Relaxed structures: AuGaSTe

In AuGaSTe, every Ga atom was replaced by Sc or In. Each began in the structure of AuGaSTe, and the atoms and the lattice relaxed within its symmetry.

AuGaSTe (R3m), unstable to distortion according to a learned potential, relaxed in PBE (VASP):
{"group": "R3m", "cell": {"a": 4.24, "c": 20.674}, "sites": [["Au", "3a", 0, 0, 0.2751], ["Ga", "3a", 0, 0, 0.7311], ["S", "3a", 0, 0, 0.6213], ["Te", "3a", 0, 0, 0.1225]]}

AuScSTe (R3m), unstable to distortion according to a learned potential, relaxed in PBE (VASP):
{"group": "R3m", "cell": {"a": 4.294, "c": 20.912}, "sites": [["Au", "3a", 0, 0, 0.2873], ["S", "3a", 0, 0, 0.6111], ["Sc", "3a", 0, 0, 0.7258], ["Te", "3a", 0, 0, 0.1258]]}

AuInSTe (R3m), unstable to distortion according to a learned potential, relaxed in PBE (VASP):
{"group": "R3m", "cell": {"a": 4.333, "c": 21.885}, "sites": [["Au", "3a", 0, 0, 0.7223], ["In", "3a", 0, 0, 0.2707], ["S", "3a", 0, 0, 0.3833], ["Te", "3a", 0, 0, 0.8737]]}

AuInSTe (R3m), held on the lattice of AuGaSTe, relaxed in PBE (VASP):
{"group": "R3m", "cell": {"a": 4.24, "c": 20.673}, "sites": [["Au", "3a", 0, 0, 0.7247], ["In", "3a", 0, 0, 0.2694], ["S", "3a", 0, 0, 0.387], ["Te", "3a", 0, 0, 0.869]]}
